Relaxed structures from a DFT study of Sn on Y's site in YOF (R-3m)

They can include metastable forms and reference structures, such as a clean host or a free molecule. Learned potentials proposed many of the starting structures, and made any amorphous part.

A periodic cell (F22O22SnY21, charge +1), relaxed in r2SCAN:
66
Lattice="7.5924 -6.5752 0 -7.5924 -2.1917 6.2998 -1.8981 -7.6711 -6.2998" pbc="T T T"
F -0.005 -8.791 -5.613
Y 3.785 -13.149 -4.617
Y -1.891 -9.863 -4.602
Y 1.887 -9.874 -4.543
O 1.952 -14.197 -3.954
O 3.789 -11.036 -3.969
O -1.909 -7.658 -4.033
O 1.849 -7.639 -3.978
O -0.04 -10.937 -3.938
O -0.011 -13.172 -2.282
O -5.724 -9.873 -2.324
O 1.934 -9.867 -2.311
O 5.692 -9.808 -2.342
O -1.89 -9.654 -2.187
O -3.62 -6.68 -2.166
O -0.175 -6.692 -2.178
Sn -1.901 -7.67 -1.886
Y 5.691 -7.643 -1.767
Y -3.834 -10.958 -1.705
Y 0.041 -10.957 -1.696
Y 3.833 -10.938 -1.712
Y -5.698 -7.703 -1.706
Y 1.908 -7.698 -1.703
Y -0.02 -4.366 -1.711
F 1.842 -5.503 -0.756
F 1.947 -12.062 -0.749
F -5.69 -12.037 -0.688
F -1.917 -11.978 -0.749
F -7.579 -8.784 -0.667
F 3.791 -8.783 -0.69
F -0.009 -2.207 -0.684
F -3.973 -8.891 -0.612
F 0.195 -8.887 -0.596
F -1.887 -5.252 -0.626
F -1.894 -7.656 0.264
F -1.889 -14.205 0.644
F 0.007 -11.083 0.71
F 5.687 -7.678 0.667
F -5.736 -7.629 0.697
F 1.976 -7.61 0.732
F -3.82 -4.357 0.739
F 0.063 -4.359 0.717
F 3.733 -4.375 0.678
F -3.812 -11.036 0.763
Y -1.899 -12.062 1.731
Y -7.596 -8.764 1.69
Y -3.825 -8.782 1.72
Y 0.019 -8.769 1.71
Y 3.801 -8.754 1.743
Y -5.691 -5.492 1.747
Y -1.899 -5.448 1.72
Y 1.895 -5.473 1.762
O -1.893 -9.804 2.225
O 1.877 -9.859 2.276
O -3.756 -6.607 2.252
O -0.042 -6.588 2.251
O -1.845 -3.263 2.332
O -7.597 -6.645 2.356
O -3.801 -8.779 4.008
O -0.004 -8.755 4.015
O -5.688 -5.479 3.994
O -1.916 -5.474 4.006
Y -3.804 -6.581 4.545
Y -0.021 -6.566 4.544
Y -5.707 -3.291 4.549
F -1.918 -7.655 5.636

A periodic cell (F22O22SnY21, charge -1), relaxed in r2SCAN:
66
Lattice="7.5924 -6.5752 0 -7.5924 -2.1917 6.2998 -1.8981 -7.6711 -6.2998" pbc="T T T"
F 0.009 -8.775 -5.632
Y 3.785 -13.147 -4.577
Y -1.892 -9.893 -4.574
Y 1.92 -9.863 -4.577
O -1.891 -7.68 -4.06
O 0.038 -10.957 -4.019
O 3.815 -10.963 -4.026
O 1.916 -7.685 -4.032
O 0.012 -13.149 -2.285
O -1.898 -9.984 -2.341
O -5.719 -9.878 -2.325
O 1.928 -9.867 -2.323
O 5.691 -9.845 -2.309
O -3.886 -6.526 -2.333
O 0.103 -6.524 -2.335
Sn -1.896 -7.68 -1.814
Y -3.806 -10.962 -1.747
Y 0.02 -10.957 -1.738
Y 3.805 -10.959 -1.741
Y -5.692 -7.678 -1.74
Y 1.904 -7.678 -1.741
Y 5.689 -7.67 -1.743
Y -0.013 -4.381 -1.731
F -5.697 -12.058 -0.697
F -1.898 -12.083 -0.685
F 1.88 -12.04 -0.667
F -7.588 -8.772 -0.696
F 3.794 -8.766 -0.69
F 1.921 -5.461 -0.666
F -0.014 -2.185 -0.688
F -3.976 -8.866 -0.613
F 0.175 -8.867 -0.615
F -1.895 -5.285 -0.6
F -1.888 -14.257 0.674
F -3.775 -11.001 0.684
F -0.031 -10.987 0.701
F 5.682 -7.675 0.674
F -5.733 -7.635 0.708
F 1.92 -7.638 0.699
F -3.857 -4.371 0.701
F 0.048 -4.368 0.711
F 3.821 -4.384 0.679
F -1.907 -7.659 0.917
Y -1.9 -12.054 1.726
Y -7.568 -8.756 1.727
Y -3.79 -8.758 1.724
Y -0.02 -8.751 1.724
Y 3.78 -8.772 1.722
Y -5.721 -5.466 1.738
Y -1.91 -5.487 1.729
Y 1.911 -5.477 1.738
O -1.906 -9.878 2.297
O 1.867 -9.855 2.29
O -7.612 -6.566 2.295
O -3.838 -6.554 2.305
O 3.795 -6.588 2.282
O 0.025 -6.55 2.305
O -1.922 -3.293 2.268
O -3.795 -8.761 4.007
O -0.012 -8.757 4.009
O -5.715 -5.465 4.018
O -1.907 -5.486 4.006
Y -3.814 -6.572 4.557
Y 0.001 -6.563 4.562
Y -5.707 -3.279 4.557
F -1.902 -7.666 5.606

A periodic cell (F22O22SnY21, atomic moments summing to 0.8 μB), relaxed in r2SCAN:
66
Lattice="7.5924 -6.5752 0 -7.5924 -2.1917 6.2998 -1.8981 -7.6711 -6.2998" pbc="T T T"
F -0.003 -8.781 -5.627
Y 3.778 -13.145 -4.612
Y -1.895 -9.892 -4.605
Y 1.902 -9.86 -4.564
O -1.899 -7.669 -4.062
O 3.792 -10.996 -3.999
O -0.002 -10.947 -3.984
O 1.888 -7.658 -4.01
O 0.017 -13.15 -2.277
O -5.713 -9.871 -2.319
O 1.926 -9.863 -2.312
O -1.895 -9.796 -2.299
O 5.689 -9.85 -2.314
O -3.73 -6.616 -2.288
O -0.058 -6.622 -2.294
Sn -1.896 -7.677 -1.928
Y -3.812 -10.952 -1.73
Y 3.82 -10.961 -1.724
Y 0.024 -10.947 -1.719
Y -5.68 -7.688 -1.724
Y 1.899 -7.685 -1.726
Y 5.689 -7.664 -1.746
Y -0.022 -4.388 -1.722
F -5.694 -12.041 -0.693
F -1.906 -12.019 -0.724
F 1.927 -12.047 -0.715
F -7.579 -8.774 -0.688
F 3.791 -8.781 -0.689
F 1.871 -5.487 -0.717
F -0.019 -2.198 -0.689
F -3.93 -8.856 -0.619
F 0.139 -8.85 -0.613
F -1.895 -5.328 -0.621
F -1.887 -14.23 0.658
F -3.791 -11.011 0.719
F -0.008 -11.028 0.698
F 5.685 -7.676 0.672
F -5.724 -7.631 0.689
F 1.942 -7.63 0.706
F -3.828 -4.372 0.719
F 0.045 -4.371 0.704
F 3.773 -4.378 0.676
F -1.905 -7.66 0.806
Y -1.9 -12.062 1.731
Y -7.568 -8.757 1.692
Y -3.783 -8.756 1.725
Y 3.791 -8.767 1.732
Y -0.019 -8.749 1.723
Y -5.708 -5.474 1.745
Y -1.906 -5.493 1.73
Y 1.904 -5.474 1.75
O -1.897 -9.876 2.289
O 1.875 -9.851 2.286
O -7.6 -6.605 2.321
O -3.823 -6.567 2.307
O 0.017 -6.557 2.303
O 3.821 -6.556 2.308
O -1.884 -3.281 2.298
O -3.797 -8.772 4.014
O -0.012 -8.753 4.018
O -5.716 -5.467 4.014
O -1.912 -5.48 4.012
Y -3.816 -6.573 4.559
Y -0.004 -6.556 4.558
Y -5.71 -3.282 4.552
F -1.91 -7.66 5.622

A periodic cell (F44O44SnY43, charge +1), relaxed in r2SCAN:
132
Lattice="-1.8981 -1.0959 12.5995 -11.3886 2.1917 -6.2998 3.7962 -10.9587 -6.2998" pbc="T T T"
O -7.589 -8.768 -10.314
O -7.59 -4.357 -8.61
O -5.864 -7.774 -8.479
Sn -7.59 -8.769 -8.176
Y -3.777 -8.803 -7.994
Y -5.717 -5.457 -7.996
F -1.898 -9.876 -6.977
F -3.844 -6.607 -7.036
F -9.472 -3.278 -6.983
F -7.589 -6.386 -6.924
F -7.586 -8.766 -6.016
F 0.008 -8.777 -5.613
F -3.739 -8.735 -5.58
F -5.641 -5.46 -5.584
F -1.917 -5.506 -5.624
F -9.534 -5.448 -5.583
F -7.616 -2.164 -5.58
F -9.485 1.099 -5.617
Y -5.661 -9.875 -4.59
Y 1.898 -9.86 -4.612
Y -3.791 -6.58 -4.558
Y -7.584 -6.545 -4.587
Y -7.59 0 -4.551
Y -1.88 -9.862 -4.54
Y 0.005 -6.585 -4.548
Y -9.492 -3.278 -4.538
Y -5.682 -3.284 -4.549
O -5.73 -7.696 -4.05
O -1.875 -7.671 -3.986
O 1.9 -7.722 -3.968
O -7.589 -4.378 -4.006
O -3.783 -4.386 -3.987
O -9.536 -1.07 -3.954
O -5.685 -1.097 -4.003
O -5.681 -9.862 -2.296
O -1.891 -9.875 -2.275
O -7.58 -6.569 -2.292
O -3.801 -6.591 -2.302
O 0.019 -6.576 -2.273
O -9.471 -3.283 -2.27
O -5.685 -3.294 -2.28
O -1.884 -3.289 -2.283
O -7.559 -0.02 -2.306
O -3.782 0 -2.283
O 2.075 -9.961 -2.18
O -11.381 0.197 -2.176
Y -9.47 -7.673 -1.76
Y -5.69 -7.675 -1.75
Y -1.887 -7.676 -1.725
Y 1.928 -7.644 -1.697
Y -7.58 -4.39 -1.723
Y -3.787 -4.39 -1.725
Y 0.004 -4.389 -1.738
Y -9.447 -1.09 -1.691
Y -5.668 -1.107 -1.727
Y -1.891 -1.101 -1.745
F -7.588 -8.77 -0.684
F -3.788 -8.764 -0.674
F 0.055 -8.795 -0.733
F -9.487 -5.487 -0.682
F -5.672 -5.481 -0.668
F -1.901 -5.488 -0.681
F -7.568 -2.187 -0.662
F -3.782 -2.2 -0.677
F 0.012 -2.189 -0.671
F -9.314 1 -0.623
F -0.033 -10.925 0.714
F -9.48 -7.675 0.68
F -5.698 -7.678 0.682
F -1.866 -7.681 0.69
F -7.592 -4.419 0.709
F -3.765 -4.372 0.723
F 0.005 -4.383 0.687
F -9.491 -1.149 0.711
F -5.649 -1.089 0.721
F -1.893 -1.099 0.687
Y -7.579 -8.765 1.69
Y 0.007 -8.766 1.737
Y -9.483 -5.483 1.745
Y -11.384 -2.192 1.734
Y -7.584 -2.201 1.749
Y -3.789 -2.196 1.75
Y 0.006 -2.201 1.691
Y -3.795 -8.767 1.75
Y -5.687 -5.488 1.752
Y -1.89 -5.481 1.757
O 1.95 -9.886 2.246
O -11.381 0.051 2.244
O -1.904 -9.856 2.302
O -5.733 -9.833 2.343
O -7.584 -6.631 2.341
O -3.792 -6.583 2.299
O -0.001 -6.563 2.316
O -9.486 -3.294 2.298
O -5.692 -3.301 2.293
O -1.842 -3.268 2.345
O -7.58 -0.002 2.289
O -3.74 0.027 2.345
O -3.793 -8.777 4.026
O 0.025 -8.778 3.994
O -5.7 -5.481 4.025
O -1.907 -5.482 4.026
O -11.391 -2.169 3.991
O -7.589 -2.189 4.017
O -3.821 -2.209 3.994
Y -11.378 0.014 4.538
Y -1.891 -9.861 4.563
Y -3.798 -6.585 4.575
Y 0.008 -6.576 4.573
Y -9.491 -3.268 4.565
Y -5.706 -3.297 4.574
Y -1.929 -3.287 4.605
Y -7.592 0.004 4.573
Y -3.802 -0.036 4.606
F 0.014 -10.959 5.626
F -1.878 -7.681 5.619
F -7.619 -4.386 5.625
F -3.792 -4.379 5.623
F 0.003 -4.34 5.567
F -9.494 -1.091 5.617
F -5.689 -1.098 5.63
F -2.054 -1.193 5.67
F 0.012 -6.577 6.997
F -5.698 -3.3 6.989
F -1.885 -3.341 7.015
F -7.618 0.009 7.01
Y -3.796 -4.397 8.044
Y -5.697 -1.095 8.044
Y -1.916 -1.11 8.008
O -1.898 -5.502 8.595
O -3.795 -2.198 8.581
O -1.897 -1.1 10.302

A periodic cell (F44O44SnY43, charge -1), relaxed in r2SCAN:
132
Lattice="-1.8981 -1.0959 12.5995 -11.3886 2.1917 -6.2998 3.7962 -10.9587 -6.2998" pbc="T T T"
O -7.589 -8.771 -10.345
O -5.593 -7.62 -8.631
O -7.587 -4.368 -8.605
Sn -7.59 -8.773 -8.116
Y -3.794 -8.778 -8.023
Y -5.696 -5.482 -8.021
F -1.895 -9.871 -6.97
F -3.777 -6.567 -6.952
F -9.478 -3.294 -6.961
F -7.586 -6.373 -6.894
F -0.005 -8.765 -5.6
F -3.757 -8.737 -5.572
F -9.531 -5.471 -5.567
F -5.643 -5.467 -5.571
F -1.884 -5.472 -5.589
F -7.573 -2.205 -5.607
F -9.476 1.087 -5.608
F -7.591 -8.767 -5.347
Y -5.702 -9.856 -4.555
Y 1.879 -9.856 -4.56
Y -7.588 -6.589 -4.551
Y -5.68 -3.297 -4.553
Y -7.576 -0.012 -4.566
Y -1.901 -9.864 -4.547
Y -3.776 -6.571 -4.54
Y 0.008 -6.576 -4.541
Y -9.484 -3.296 -4.547
O -5.654 -7.652 -3.972
O -1.879 -7.67 -3.976
O 1.904 -7.657 -4.009
O -7.584 -4.384 -3.994
O -3.776 -4.377 -3.978
O -9.464 -1.108 -4.017
O -5.672 -1.108 -4.005
O -5.688 -9.865 -2.273
O -1.9 -9.868 -2.274
O 1.805 -9.815 -2.327
O -7.589 -6.578 -2.272
O -3.775 -6.571 -2.26
O 0.011 -6.577 -2.263
O -9.486 -3.293 -2.277
O -5.688 -3.294 -2.279
O -1.885 -3.287 -2.267
O -11.386 -0.114 -2.331
O -7.561 -0.017 -2.314
O -3.791 -0.001 -2.277
Y -9.493 -7.668 -1.718
Y -5.684 -7.671 -1.723
Y -1.882 -7.678 -1.709
Y 1.911 -7.676 -1.716
Y -7.588 -4.385 -1.725
Y -3.785 -4.383 -1.715
Y 0.009 -4.391 -1.71
Y -9.48 -1.094 -1.726
Y -5.687 -1.101 -1.731
Y -1.893 -1.096 -1.717
F -7.583 -8.767 -0.678
F -3.79 -8.77 -0.67
F -0.013 -8.764 -0.65
F -9.492 -5.475 -0.68
F -5.692 -5.482 -0.677
F -1.889 -5.479 -0.661
F -7.587 -2.191 -0.681
F -3.795 -2.197 -0.679
F 0.007 -2.199 -0.674
F -9.304 0.991 -0.603
F -0.032 -10.931 0.731
F -9.49 -7.667 0.691
F -5.686 -7.67 0.696
F -1.907 -7.668 0.71
F -7.594 -4.377 0.681
F -3.805 -4.394 0.692
F 0.005 -4.394 0.703
F -9.498 -1.135 0.721
F -5.705 -1.101 0.687
F -1.903 -1.103 0.689
Y -7.568 -8.76 1.734
Y -9.488 -5.477 1.738
Y -5.699 -5.481 1.745
Y -7.597 -2.192 1.741
Y -3.807 -2.197 1.735
Y 0.004 -2.22 1.738
Y -3.797 -8.771 1.752
Y -0.011 -8.76 1.761
Y -1.906 -5.481 1.756
Y -11.385 -2.202 1.756
O -5.673 -9.882 2.283
O -1.91 -9.861 2.32
O 1.864 -9.844 2.331
O -7.593 -6.558 2.283
O -3.802 -6.578 2.31
O -0.012 -6.564 2.321
O -9.484 -3.29 2.307
O -5.708 -3.298 2.292
O -1.919 -3.298 2.284
O -11.385 -0.039 2.329
O -7.59 -0.003 2.306
O -3.813 -0.016 2.286
O -3.796 -8.767 4.027
O -0.015 -8.757 4.04
O -5.693 -5.478 4.019
O -1.911 -5.481 4.029
O -11.381 -2.208 4.038
O -7.588 -2.194 4.017
O -3.819 -2.209 3.988
Y -1.904 -9.862 4.585
Y -3.805 -6.578 4.584
Y -0.006 -6.563 4.586
Y -9.482 -3.297 4.577
Y -5.694 -3.291 4.572
Y -1.904 -3.285 4.578
Y -11.382 -0.006 4.582
Y -7.587 -0.005 4.577
Y -3.794 -0.011 4.579
F -0.005 -10.957 5.623
F -1.906 -7.669 5.638
F -7.585 -4.388 5.627
F -3.8 -4.384 5.633
F 0.001 -4.399 5.641
F -9.477 -1.103 5.62
F -5.688 -1.108 5.627
F -2.08 -1.202 5.703
F -0.002 -6.576 6.999
F -5.681 -3.295 6.997
F -1.887 -3.333 7.029
F -7.573 -0.007 6.989
Y -5.684 -1.097 8.048
Y -3.783 -4.383 8.057
Y -1.884 -1.089 8.05
O -1.894 -5.492 8.626
O -3.792 -2.195 8.612
O -1.894 -1.098 10.332

A periodic cell (F44O44SnY43, atomic moments summing to 0.8 μB), relaxed in r2SCAN:
132
Lattice="-1.8981 -1.0959 12.5995 -11.3886 2.1917 -6.2998 3.7962 -10.9587 -6.2998" pbc="T T T"
O -7.587 -8.774 -10.348
O -5.745 -7.713 -8.592
O -7.587 -4.378 -8.605
Sn -7.587 -8.776 -8.224
Y -3.794 -8.795 -8.012
Y -5.71 -5.483 -8.011
F -1.898 -9.876 -6.979
F -3.817 -6.596 -7.001
F -9.475 -3.301 -6.974
F -7.587 -6.433 -6.917
F 0.001 -8.775 -5.613
F -3.757 -8.748 -5.585
F -9.523 -5.471 -5.582
F -5.653 -5.473 -5.585
F -1.902 -5.491 -5.613
F -7.592 -2.191 -5.599
F -9.482 1.087 -5.612
F -7.588 -8.771 -5.464
Y -5.698 -9.861 -4.564
Y 1.882 -9.859 -4.605
Y -7.586 -6.592 -4.56
Y 0.006 -6.584 -4.552
Y -5.686 -3.297 -4.554
Y -7.584 -0.009 -4.562
Y -1.895 -9.871 -4.549
Y -3.781 -6.578 -4.549
Y -9.482 -3.298 -4.547
O -5.665 -7.663 -3.987
O -1.877 -7.678 -3.987
O 1.901 -7.694 -3.997
O -7.586 -4.386 -3.997
O -3.782 -4.384 -3.988
O -9.498 -1.097 -3.991
O -5.684 -1.104 -4.004
O -5.687 -9.867 -2.278
O -1.888 -9.876 -2.278
O 1.961 -9.905 -2.292
O -7.584 -6.583 -2.276
O -3.775 -6.578 -2.275
O 0.018 -6.588 -2.275
O -9.481 -3.289 -2.276
O -5.685 -3.297 -2.281
O -1.885 -3.293 -2.281
O -7.568 -0.017 -2.306
O -3.789 -0.005 -2.285
O -11.382 0.057 -2.292
Y -9.487 -7.672 -1.733
Y -5.679 -7.674 -1.732
Y -1.882 -7.682 -1.719
Y 1.925 -7.675 -1.711
Y -7.584 -4.392 -1.727
Y -3.783 -4.389 -1.722
Y 0.008 -4.4 -1.728
Y -9.466 -1.091 -1.712
Y -5.679 -1.108 -1.73
Y -1.89 -1.102 -1.738
F -7.583 -8.772 -0.677
F -3.786 -8.773 -0.674
F 0.031 -8.79 -0.698
F -9.487 -5.484 -0.68
F -5.681 -5.484 -0.674
F -1.886 -5.486 -0.67
F -7.58 -2.192 -0.677
F -3.786 -2.201 -0.68
F 0.009 -2.203 -0.681
F -9.352 1.013 -0.619
F -0.025 -10.939 0.714
F -9.485 -7.678 0.686
F -5.685 -7.676 0.691
F -1.885 -7.679 0.694
F -7.588 -4.4 0.694
F -3.784 -4.388 0.703
F 0.008 -4.394 0.69
F -9.49 -1.139 0.712
F -5.677 -1.102 0.698
F -1.892 -1.104 0.683
Y -7.564 -8.763 1.695
Y -3.792 -8.774 1.746
Y -9.483 -5.488 1.737
Y -5.689 -5.485 1.745
Y -11.384 -2.206 1.745
Y -7.588 -2.198 1.742
Y -3.792 -2.2 1.737
Y 0.008 -2.225 1.697
Y -0.003 -8.767 1.75
Y -1.897 -5.487 1.751
O -5.699 -9.86 2.306
O -1.907 -9.865 2.308
O 1.88 -9.855 2.313
O -7.582 -6.599 2.306
O -3.793 -6.585 2.302
O -0.004 -6.568 2.314
O -9.482 -3.302 2.301
O -5.692 -3.301 2.293
O -1.878 -3.29 2.305
O -11.382 -0.03 2.31
O -7.583 -0.008 2.299
O -3.777 0.001 2.307
O -3.801 -8.776 4.022
O -0.006 -8.766 4.023
O -5.699 -5.488 4.019
O -1.905 -5.48 4.024
O -11.384 -2.208 4.02
O -7.588 -2.198 4.016
O -3.809 -2.209 3.993
Y -1.902 -9.865 4.57
Y -3.799 -6.583 4.577
Y 0 -6.573 4.578
Y -9.486 -3.292 4.573
Y -5.698 -3.299 4.571
Y -1.911 -3.283 4.587
Y -11.381 -0.007 4.566
Y -7.587 -0.004 4.571
Y -3.788 -0.028 4.587
F 0 -10.963 5.618
F -1.899 -7.676 5.626
F -7.599 -4.396 5.621
F -3.795 -4.385 5.62
F 0.005 -4.364 5.598
F -9.484 -1.103 5.619
F -5.685 -1.107 5.621
F -2.025 -1.18 5.68
F 0.006 -6.581 6.992
F -5.692 -3.299 6.988
F -1.886 -3.334 7.012
F -7.594 -0.004 6.996
Y -3.789 -4.391 8.044
Y -5.689 -1.102 8.041
Y -1.882 -1.095 8.036
O -1.898 -5.502 8.605
O -3.795 -2.2 8.595
O -1.891 -1.101 10.321

A periodic cell (F22O22SnY21, charge +1), relaxed in HSE06:
66
Lattice="7.5924 -6.5752 0 -7.5924 -2.1917 6.2998 -1.8981 -7.6711 -6.2998" pbc="T T T"
F -0.008 -8.79 -5.605
Y 3.784 -13.148 -4.618
Y -1.891 -9.867 -4.602
Y 1.888 -9.873 -4.535
O 3.791 -11.043 -3.96
O -1.908 -7.657 -4.03
O 1.844 -7.639 -3.966
O 1.956 -14.193 -3.943
O -0.04 -10.936 -3.927
O -0.009 -13.17 -2.287
O -5.728 -9.874 -2.33
O 1.941 -9.872 -2.317
O 5.692 -9.803 -2.349
O -1.89 -9.647 -2.198
O -3.612 -6.685 -2.178
O -0.182 -6.696 -2.189
Sn -1.9 -7.673 -1.897
Y 5.69 -7.641 -1.776
Y -3.841 -10.953 -1.706
Y 0.047 -10.952 -1.695
Y 3.842 -10.933 -1.713
Y -5.698 -7.712 -1.704
Y 1.909 -7.708 -1.703
Y -0.027 -4.361 -1.711
F 1.955 -12.065 -0.76
F -1.917 -11.974 -0.76
F 1.839 -5.506 -0.767
F -5.694 -12.038 -0.692
F -7.583 -8.786 -0.672
F 3.795 -8.782 -0.692
F -0.01 -2.203 -0.69
F -3.978 -8.894 -0.615
F 0.202 -8.891 -0.599
F -1.885 -5.246 -0.63
F -1.894 -7.656 0.252
F -1.89 -14.203 0.65
F 0.008 -11.09 0.718
F 5.688 -7.675 0.674
F -5.741 -7.627 0.706
F 1.98 -7.606 0.741
F -3.821 -4.356 0.749
F 0.066 -4.356 0.725
F 3.729 -4.376 0.684
F -3.814 -11.04 0.773
Y -1.899 -12.057 1.739
Y -7.593 -8.762 1.69
Y -3.829 -8.783 1.721
Y 0.022 -8.772 1.711
Y -1.898 -5.444 1.723
Y 3.798 -8.755 1.75
Y -5.691 -5.492 1.753
Y 1.891 -5.473 1.77
O -1.894 -9.798 2.231
O 1.877 -9.861 2.284
O -3.753 -6.609 2.259
O -0.045 -6.591 2.257
O -1.843 -3.259 2.342
O -7.598 -6.65 2.367
O -3.805 -8.78 3.999
O -0.005 -8.754 4.004
O -5.689 -5.482 3.988
O -1.916 -5.47 3.998
Y -3.801 -6.583 4.538
Y -0.023 -6.566 4.535
Y -5.709 -3.291 4.54
F -1.918 -7.654 5.63

A periodic cell (F22O22SnY21, net moment 1 μB), relaxed in HSE06:
66
Lattice="7.5924 -6.5752 0 -7.5924 -2.1917 6.2998 -1.8981 -7.6711 -6.2998" pbc="T T T"
F -0.003 -8.78 -5.621
Y 3.774 -13.142 -4.608
Y -1.896 -9.894 -4.602
Y 1.905 -9.859 -4.553
O -1.899 -7.668 -4.064
O 3.793 -11 -3.995
O -0.004 -10.946 -3.979
O 1.885 -7.655 -4.003
O 0.016 -13.146 -2.278
O -5.715 -9.87 -2.324
O 1.929 -9.866 -2.318
O -1.894 -9.792 -2.308
O 5.688 -9.85 -2.318
O -3.725 -6.62 -2.298
O -0.058 -6.625 -2.304
Sn -1.894 -7.677 -1.951
Y 5.686 -7.667 -1.758
Y 3.824 -10.958 -1.731
Y -3.819 -10.95 -1.736
Y 0.032 -10.943 -1.724
Y -5.682 -7.691 -1.732
Y 1.903 -7.695 -1.731
Y -0.028 -4.384 -1.731
F 1.935 -12.051 -0.721
F -5.697 -12.041 -0.696
F -1.906 -12.015 -0.732
F -7.58 -8.775 -0.691
F 3.794 -8.781 -0.692
F 1.867 -5.49 -0.726
F -0.019 -2.197 -0.693
F -3.936 -8.859 -0.621
F 0.147 -8.853 -0.614
F -1.894 -5.321 -0.621
F -1.889 -14.227 0.661
F -3.792 -11.014 0.724
F -0.008 -11.032 0.703
F 5.684 -7.675 0.677
F -5.726 -7.629 0.696
F 1.944 -7.627 0.713
F -3.83 -4.371 0.726
F 0.048 -4.371 0.71
F 3.768 -4.378 0.679
F -1.904 -7.66 0.826
Y -1.9 -12.059 1.745
Y -7.567 -8.754 1.695
Y -3.78 -8.759 1.733
Y 3.787 -8.769 1.741
Y -0.018 -8.75 1.731
Y -1.91 -5.494 1.738
Y -5.71 -5.47 1.756
Y 1.906 -5.477 1.764
O -1.896 -9.875 2.294
O 1.874 -9.852 2.292
O -7.6 -6.608 2.325
O -3.827 -6.568 2.312
O 0.017 -6.554 2.308
O 3.824 -6.556 2.314
O -1.881 -3.281 2.304
O -3.8 -8.769 4.008
O -0.015 -8.753 4.012
O -5.717 -5.471 4.012
O -1.909 -5.478 4.006
Y -3.813 -6.57 4.548
Y -0.002 -6.56 4.548
Y -5.711 -3.282 4.54
F -1.911 -7.66 5.618

A periodic cell (F22O22SnY21, charge -1), relaxed in HSE06:
66
Lattice="7.5924 -6.5752 0 -7.5924 -2.1917 6.2998 -1.8981 -7.6711 -6.2998" pbc="T T T"
F 0.008 -8.775 -5.627
Y 3.785 -13.147 -4.569
Y -1.892 -9.893 -4.567
Y 1.92 -9.864 -4.57
O -1.892 -7.68 -4.054
O 0.039 -10.956 -4.014
O 3.814 -10.963 -4.02
O 1.915 -7.685 -4.028
O -1.897 -9.986 -2.351
O 0.013 -13.151 -2.29
O -5.719 -9.88 -2.331
O 1.928 -9.868 -2.33
O 5.688 -9.845 -2.314
O -3.887 -6.526 -2.343
O 0.105 -6.523 -2.344
Y -3.803 -10.961 -1.753
Sn -1.895 -7.679 -1.844
Y 5.689 -7.67 -1.751
Y 0.019 -10.957 -1.745
Y 3.803 -10.961 -1.748
Y -5.689 -7.679 -1.748
Y 1.903 -7.679 -1.75
Y -0.013 -4.381 -1.741
F -5.697 -12.056 -0.702
F -1.897 -12.083 -0.69
F 1.88 -12.041 -0.673
F -7.587 -8.772 -0.701
F 3.794 -8.766 -0.695
F 1.92 -5.46 -0.672
F -0.015 -2.185 -0.692
F -3.982 -8.87 -0.616
F 0.183 -8.872 -0.618
F -1.895 -5.274 -0.604
F -1.888 -14.258 0.678
F -3.775 -11.003 0.69
F -0.031 -10.991 0.708
F 5.682 -7.675 0.679
F -5.736 -7.635 0.714
F 1.922 -7.636 0.704
F -3.858 -4.372 0.708
F 0.05 -4.366 0.716
F 3.82 -4.384 0.684
F -1.906 -7.658 0.936
Y -1.9 -12.055 1.734
Y -7.57 -8.756 1.736
Y -3.789 -8.757 1.733
Y -0.02 -8.752 1.733
Y 3.779 -8.773 1.731
Y -5.723 -5.467 1.746
Y -1.91 -5.487 1.738
Y 1.912 -5.475 1.748
O -1.906 -9.88 2.305
O 1.867 -9.854 2.296
O -7.612 -6.566 2.3
O -3.841 -6.552 2.314
O 3.796 -6.588 2.287
O 0.028 -6.548 2.312
O -1.921 -3.291 2.273
O -3.797 -8.761 4.003
O -0.012 -8.756 4.006
O -5.713 -5.465 4.013
O -1.908 -5.485 4.001
Y -5.708 -3.279 4.548
Y -3.812 -6.571 4.551
Y 0.001 -6.562 4.554
F -1.902 -7.666 5.602

A periodic cell (F22O22SnY21, charge +1), relaxed in DD-RSH-CAM:
66
Lattice="7.5924 -6.5752 0 -7.5924 -2.1917 6.2998 -1.8981 -7.6711 -6.2998" pbc="T T T"
F -0.009 -8.794 -5.602
Y 3.785 -13.152 -4.615
Y -1.887 -9.861 -4.6
Y 1.888 -9.877 -4.532
O 3.793 -11.048 -3.957
O -1.909 -7.655 -4.042
O 1.841 -7.641 -3.965
O 1.959 -14.194 -3.938
O -0.038 -10.934 -3.921
O 5.691 -9.796 -2.354
O -0.014 -13.176 -2.286
O 1.942 -9.87 -2.319
O -1.889 -9.63 -2.194
O -3.6 -6.693 -2.169
O -0.194 -6.705 -2.183
Sn -1.9 -7.67 -1.926
Y 5.69 -7.639 -1.78
Y -3.842 -10.954 -1.707
Y 0.049 -10.955 -1.695
Y 3.841 -10.936 -1.716
Y -5.697 -7.712 -1.704
Y 1.909 -7.707 -1.704
Y -0.025 -4.363 -1.71
F 1.959 -12.067 -0.769
F -1.919 -11.961 -0.769
F 1.83 -5.511 -0.777
F -5.689 -12.034 -0.696
F -7.574 -8.789 -0.667
F 3.79 -8.787 -0.695
F -0.007 -2.209 -0.692
F -4.023 -8.922 -0.594
F 0.248 -8.92 -0.579
F -1.884 -5.193 -0.615
F -1.891 -7.655 0.168
F -1.89 -14.198 0.644
F 0.01 -11.106 0.724
F 5.687 -7.673 0.672
F -5.75 -7.621 0.714
F 3.725 -4.377 0.687
F 0.076 -4.347 0.736
F -3.815 -11.051 0.789
F 1.988 -7.598 0.75
F -3.827 -4.353 0.762
Y -1.899 -12.063 1.739
Y -7.597 -8.764 1.692
Y -3.838 -8.79 1.726
Y 0.027 -8.77 1.715
Y 3.799 -8.751 1.75
Y -1.899 -5.431 1.727
Y -5.693 -5.494 1.76
Y 1.897 -5.47 1.778
O -1.891 -9.794 2.224
O 1.874 -9.86 2.286
O -3.749 -6.615 2.254
O -0.05 -6.589 2.253
O -1.842 -3.253 2.342
O -7.602 -6.653 2.373
O -3.802 -8.781 4.001
O -0.005 -8.753 4.007
O -5.685 -5.48 3.985
O -1.92 -5.472 3.998
O -3.833 -2.204 3.965
Y -3.802 -6.583 4.534
Y -0.025 -6.564 4.533
Y -5.708 -3.291 4.541
F -1.92 -7.653 5.631
